Relaxed structures: Pt7Ag5

Films of Pt7Ag5 with (001) faces were cut to different thicknesses. Each has the bulk's composition, and bare surfaces. Indices refer to the conventional cell of the ordered crystal (C2/m). On the cubic axes of the simpler crystal in which Ag and Pt aren't told apart, (001) is of the type {111}. The in-plane lattice was held at the bulk's, and all atoms relaxed.

Pt7Ag5 (C2/m), relaxed in PBEsol:
{"group": "C2/m", "cell": {"a": 9.707, "b": 5.577, "c": 8.368, "beta": 124.82}, "sites": [["Ag", "2b", 0, 0.5, 0], ["Ag", "4e", 0.25, 0.25, 0], ["Ag", "4i", 0.001, 0.5, 0.6655], ["Pt", "2a", 0, 0, 0], ["Pt", "4i", 0.0045, 0, 0.3403], ["Pt", "8j", 0.2462, 0.2495, 0.3304]]}

The (001) surface of Pt7Ag5 (C2/m), 6.9 Å film, relaxed in r2SCAN:
12
Lattice="5.6425 -0.0146 0 -2.8336 4.8794 0 0 0 17.685" pbc="T T F"
Ag -1.373 4.036 6.3
Pt 0.051 1.601 6.58
Pt 2.854 1.595 6.581
Pt 1.448 4.02 6.58
Ag -1.365 2.41 8.842
Pt 1.457 2.402 8.842
Ag -2.781 4.849 8.842
Ag 0.04 4.842 8.842
Pt 1.466 0.785 11.105
Pt 0.059 3.209 11.104
Pt 2.862 3.203 11.105
Ag 4.287 0.768 11.385

The (001) surface of Pt7Ag5 (C2/m), 6.9 Å film, relaxed in PBEsol:
12
Lattice="5.5975 -0.012 0 -2.8088 4.8417 0 0 0 17.685" pbc="T T F"
Ag -1.359 4.005 6.356
Pt 0.053 1.589 6.596
Pt 2.834 1.584 6.596
Pt 1.439 3.99 6.596
Ag -1.353 2.391 8.842
Pt 1.446 2.385 8.842
Ag -2.757 4.812 8.842
Ag 0.042 4.806 8.842
Pt 1.453 0.78 11.089
Pt 0.058 3.186 11.089
Pt 2.84 3.181 11.089
Ag 4.252 0.765 11.329

The (001) surface of Pt7Ag5 (C2/m), 13.7 Å film, relaxed in r2SCAN:
24
Lattice="5.6425 -0.0146 0 -2.8336 4.8794 0 0 0 24.551" pbc="T T F"
Ag -1.36 4.028 6.271
Pt 0.077 1.604 6.557
Pt 2.87 1.586 6.56
Pt 1.458 3.996 6.557
Ag -1.343 2.416 8.817
Ag -2.75 4.831 8.78
Ag 0.045 4.82 8.817
Pt 1.472 2.393 8.854
Pt 1.466 0.781 11.092
Ag 4.296 0.763 11.125
Pt 2.865 3.205 11.092
Pt 0.07 3.203 11.2
Ag 2.908 1.564 13.426
Pt -1.342 4.018 13.351
Pt 0.095 1.561 13.459
Pt 1.505 4.002 13.459
Ag -1.318 2.401 15.734
Pt -2.744 4.828 15.697
Ag 0.071 4.805 15.734
Ag 1.478 2.39 15.771
Pt 1.484 0.738 17.994
Pt 4.334 0.741 17.991
Pt 2.912 3.211 17.994
Ag 0.087 3.193 18.28

The (001) surface of Pt7Ag5 (C2/m), 13.7 Å film, relaxed in PBEsol:
24
Lattice="5.5975 -0.012 0 -2.8088 4.8417 0 0 0 24.551" pbc="T T F"
Ag -1.347 3.998 6.348
Pt 0.073 1.59 6.6
Pt 2.847 1.576 6.605
Pt 1.448 3.972 6.6
Ag -1.332 2.396 8.846
Ag -2.728 4.795 8.814
Ag 0.047 4.785 8.846
Pt 1.461 2.376 8.874
Pt 1.455 0.774 11.107
Ag 4.261 0.759 11.134
Pt 2.846 3.182 11.107
Pt 0.071 3.179 11.198
Pt 0.095 1.551 13.444
Ag 2.886 1.554 13.417
Pt -1.329 3.988 13.353
Pt 1.493 3.972 13.444
Ag -1.306 2.382 15.705
Ag 1.469 2.372 15.737
Pt -2.72 4.791 15.677
Ag 0.073 4.77 15.705
Pt 4.3 0.737 17.946
Pt 1.477 0.735 17.951
Pt 2.89 3.183 17.951
Ag 0.088 3.169 18.203

The (001) surface of Pt7Ag5 (C2/m), 20.6 Å film, relaxed in r2SCAN:
36
Lattice="5.6425 -0.0146 0 -2.8336 4.8794 0 0 0 31.417" pbc="T T F"
Ag -1.353 4.024 6.241
Pt 0.082 1.599 6.524
Pt 2.87 1.586 6.533
Pt 1.465 3.995 6.524
Ag -1.334 2.41 8.785
Pt 1.481 2.388 8.821
Ag -2.741 4.826 8.75
Ag 0.055 4.815 8.785
Pt 1.474 0.776 11.067
Ag 4.305 0.758 11.096
Pt 0.085 3.194 11.144
Pt 2.874 3.2 11.067
Pt -1.326 4.009 13.313
Pt 0.108 1.553 13.432
Ag 2.925 1.554 13.39
Pt 1.518 3.995 13.432
Ag -1.312 2.379 15.708
Ag 1.509 2.372 15.708
Pt -2.729 4.819 15.708
Ag 0.092 4.812 15.708
Pt 1.5 0.749 17.985
Ag 0.093 3.19 18.027
Pt 2.91 3.191 17.985
Pt 4.344 0.735 18.104
Pt 2.933 1.55 20.273
Ag -1.287 3.986 20.321
Pt 0.144 1.544 20.35
Pt 1.544 3.968 20.35
Ag -1.29 2.349 22.632
Pt 1.537 2.356 22.596
Ag 0.13 4.808 22.632
Ag -2.717 4.812 22.667
Pt 1.553 0.749 24.893
Pt 2.936 3.145 24.893
Pt 0.148 3.158 24.884
Ag 4.371 0.72 25.176

The (001) surface of Pt7Ag5 (C2/m), 20.6 Å film, relaxed in PBEsol:
36
Lattice="5.5975 -0.012 0 -2.8088 4.8417 0 0 0 31.417" pbc="T T F"
Ag -1.338 3.992 6.35
Pt 0.081 1.584 6.598
Pt 2.853 1.572 6.606
Pt 1.457 3.968 6.598
Ag -1.322 2.39 8.844
Ag -2.717 4.789 8.814
Ag 0.058 4.779 8.844
Pt 1.472 2.37 8.871
Pt 1.466 0.769 11.109
Ag 4.272 0.753 11.133
Pt 2.856 3.176 11.109
Pt 0.085 3.171 11.178
Pt -1.316 3.98 13.347
Pt 0.107 1.544 13.446
Ag 2.902 1.544 13.411
Pt 1.505 3.965 13.446
Ag -1.301 2.361 15.708
Ag 1.498 2.355 15.708
Pt -2.705 4.782 15.708
Ag 0.094 4.776 15.708
Pt 1.491 0.745 17.971
Ag 0.094 3.166 18.006
Pt 2.889 3.166 17.971
Pt 4.312 0.73 18.07
Pt 2.911 1.539 20.239
Pt 0.14 1.534 20.308
Pt 1.53 3.941 20.308
Ag -1.276 3.957 20.284
Pt 1.524 2.34 22.546
Ag -1.28 2.332 22.573
Ag -2.693 4.775 22.603
Ag 0.129 4.772 22.573
Pt 1.539 0.742 24.819
Pt 0.143 3.138 24.811
Pt 2.915 3.126 24.819
Ag 4.334 0.718 25.067
